Relaxed structures: ZrCuSiAs

In ZrCuSiAs, one As atom in 8 was replaced by P, Ge or Sn. All runs used one cell of 32 atoms, in which the atoms and the lattice relaxed.

P substituting for As in ZrCuSiAs (P4/nmm), 1 in 8, relaxed in r2SCAN (VASP):
{"group": "I4mm", "cell": {"a": 7.285, "c": 19.366}, "sites": [["As", "2a", 0, 0, 0.9116], ["As", "4b", 0, 0.5, 0.4121], ["As", "8c", 0.2492, 0.2492, 0.5877], ["Cu", "8d", 0, 0.2456, 0.4978], ["Cu", "8d", 0, 0.2505, 0], ["P", "2a", 0, 0, 0.4141], ["Si", "8d", 0, 0.2495, 0.2502], ["Si", "8d", 0, 0.2503, 0.7508], ["Zr", "2a", 0, 0, 0.1388], ["Zr", "2a", 0, 0, 0.6399], ["Zr", "4b", 0, 0.5, 0.1394], ["Zr", "8c", 0.2469, 0.2469, 0.3617]]}

P substituting for As in ZrCuSiAs (P4/nmm), 1 in 8, relaxed in PBEsol (GPAW):
{"group": "I4mm", "cell": {"a": 7.264, "c": 18.963}, "sites": [["As", "2a", 0, 0, 0.9098], ["As", "4b", 0, 0.5, 0.4105], ["As", "8c", 0.2492, 0.2492, 0.5893], ["Cu", "8d", 0, 0.246, 0.4981], ["Cu", "8d", 0, 0.2505, 0], ["P", "2a", 0, 0, 0.4127], ["Si", "8d", 0, 0.2494, 0.25], ["Si", "8d", 0, 0.2504, 0.7508], ["Zr", "2a", 0, 0, 0.1373], ["Zr", "2a", 0, 0, 0.6385], ["Zr", "4b", 0, 0.5, 0.1379], ["Zr", "8c", 0.2465, 0.2465, 0.3631]]}

Ge substituting for As in ZrCuSiAs (P4/nmm), 1 in 8, relaxed in r2SCAN (VASP):
{"group": "I4mm", "cell": {"a": 7.319, "c": 19.276}, "sites": [["As", "2a", 0, 0, 0.9127], ["As", "4b", 0, 0.5, 0.4119], ["As", "8c", 0.2499, 0.2499, 0.5879], ["Cu", "8d", 0, 0.2488, 0.4989], ["Cu", "8d", 0, 0.2503, 0.0003], ["Ge", "2a", 0, 0, 0.4109], ["Si", "8d", 0, 0.25, 0.2505], ["Si", "8d", 0, 0.2501, 0.7501], ["Zr", "2a", 0, 0, 0.1394], ["Zr", "2a", 0, 0, 0.6384], ["Zr", "4b", 0, 0.5, 0.1384], ["Zr", "8c", 0.25, 0.25, 0.8619]]}

Ge substituting for As in ZrCuSiAs (P4/nmm), 1 in 8, relaxed in PBEsol (GPAW):
{"group": "I4mm", "cell": {"a": 7.3, "c": 18.879}, "sites": [["As", "2a", 0, 0, 0.9107], ["As", "4b", 0, 0.5, 0.41], ["As", "8c", 0.25, 0.25, 0.5895], ["Cu", "8d", 0, 0.2495, 0.499], ["Cu", "8d", 0, 0.25, 0.0002], ["Ge", "2a", 0, 0, 0.4094], ["Si", "8d", 0, 0.2499, 0.2506], ["Si", "8d", 0, 0.25, 0.75], ["Zr", "2a", 0, 0, 0.1381], ["Zr", "2a", 0, 0, 0.637], ["Zr", "4b", 0, 0.5, 0.1372], ["Zr", "8c", 0.2495, 0.2495, 0.8632]]}

Sn substituting for As in ZrCuSiAs (P4/nmm), 1 in 8, relaxed in r2SCAN (VASP):
{"group": "I4mm", "cell": {"a": 7.36, "c": 19.363}, "sites": [["As", "2a", 0, 0, 0.9133], ["As", "4b", 0, 0.5, 0.411], ["As", "8c", 0.2485, 0.2485, 0.0885], ["Cu", "8d", 0, 0.2489, 0.0002], ["Cu", "8d", 0, 0.2588, 0.5024], ["Si", "8d", 0, 0.2495, 0.7486], ["Si", "8d", 0, 0.2507, 0.2504], ["Sn", "2a", 0, 0, 0.4113], ["Zr", "2a", 0, 0, 0.1405], ["Zr", "2a", 0, 0, 0.6372], ["Zr", "4b", 0, 0.5, 0.1381], ["Zr", "8c", 0.2438, 0.2438, 0.8599]]}

Sn substituting for As in ZrCuSiAs (P4/nmm), 1 in 8, relaxed in PBEsol (GPAW):
{"group": "I4mm", "cell": {"a": 7.34, "c": 18.945}, "sites": [["As", "2a", 0, 0, 0.9115], ["As", "4b", 0, 0.5, 0.4092], ["As", "8c", 0.2486, 0.2486, 0.0901], ["Cu", "8d", 0, 0.2488, 0.0003], ["Cu", "8d", 0, 0.2584, 0.502], ["Si", "8d", 0, 0.2492, 0.7486], ["Si", "8d", 0, 0.2508, 0.2506], ["Sn", "2a", 0, 0, 0.4095], ["Zr", "2a", 0, 0, 0.1392], ["Zr", "2a", 0, 0, 0.6357], ["Zr", "4b", 0, 0.5, 0.137], ["Zr", "8c", 0.2433, 0.2433, 0.8614]]}
